Relaxed structures: BaP

In BaP, every P atom was replaced by As, Sb or Bi. Each began in the structure of BaP, and the atoms and the lattice relaxed within its symmetry.

BaP (C2/m), relaxed in PBEsol (VASP):
{"group": "C2/m", "cell": {"a": 10.984, "b": 4.41, "c": 4.905, "beta": 98.14}, "sites": [["Ba", "4i", 0.128, 0, 0.2245], ["P", "4i", 0.0824, 0.5, 0.6624]]}

BaP (C2/m), relaxed in SG4 (VASP):
{"group": "C2/m", "cell": {"a": 10.967, "b": 4.391, "c": 4.888, "beta": 97.9}, "sites": [["Ba", "4i", 0.1284, 0, 0.2234], ["P", "4i", 0.0817, 0.5, 0.6627]]}

BaAs (C2/m), relaxed in SG4 (VASP):
{"group": "C2/m", "cell": {"a": 11.434, "b": 4.506, "c": 4.989, "beta": 98.51}, "sites": [["As", "4i", 0.0877, 0.5, 0.6793], ["Ba", "4i", 0.1264, 0, 0.2276]]}

BaSb (C2/m), relaxed in PBEsol (VASP):
{"group": "C2/m", "cell": {"a": 12.402, "b": 4.78, "c": 5.223, "beta": 99.85}, "sites": [["Ba", "4i", 0.1246, 0, 0.2344], ["Sb", "4i", 0.0939, 0.5, 0.7018]]}

BaSb (C2/m), relaxed in SG4 (VASP):
{"group": "C2/m", "cell": {"a": 12.402, "b": 4.772, "c": 5.205, "beta": 99.65}, "sites": [["Ba", "4i", 0.1251, 0, 0.2347], ["Sb", "4i", 0.0931, 0.5, 0.7027]]}

BaBi (C2/m), relaxed in SG4 (VASP):
{"group": "C2/m", "cell": {"a": 12.781, "b": 4.826, "c": 5.319, "beta": 100.76}, "sites": [["Ba", "4i", 0.1243, 0, 0.244], ["Bi", "4i", 0.0967, 0.5, 0.7155]]}

BaAs (C2/m), held on the lattice of BaP, relaxed in PBEsol (VASP):
{"group": "C2/m", "cell": {"a": 10.984, "b": 4.41, "c": 4.906, "beta": 98.15}, "sites": [["As", "4i", 0.0895, 0.5, 0.6796], ["Ba", "4i", 0.1262, 0, 0.22]]}

BaAs (C2/m), held on the lattice of BaP, relaxed in SG4 (VASP):
{"group": "C2/m", "cell": {"a": 10.968, "b": 4.39, "c": 4.888, "beta": 97.92}, "sites": [["As", "4i", 0.0889, 0.5, 0.6798], ["Ba", "4i", 0.1266, 0, 0.2189]]}
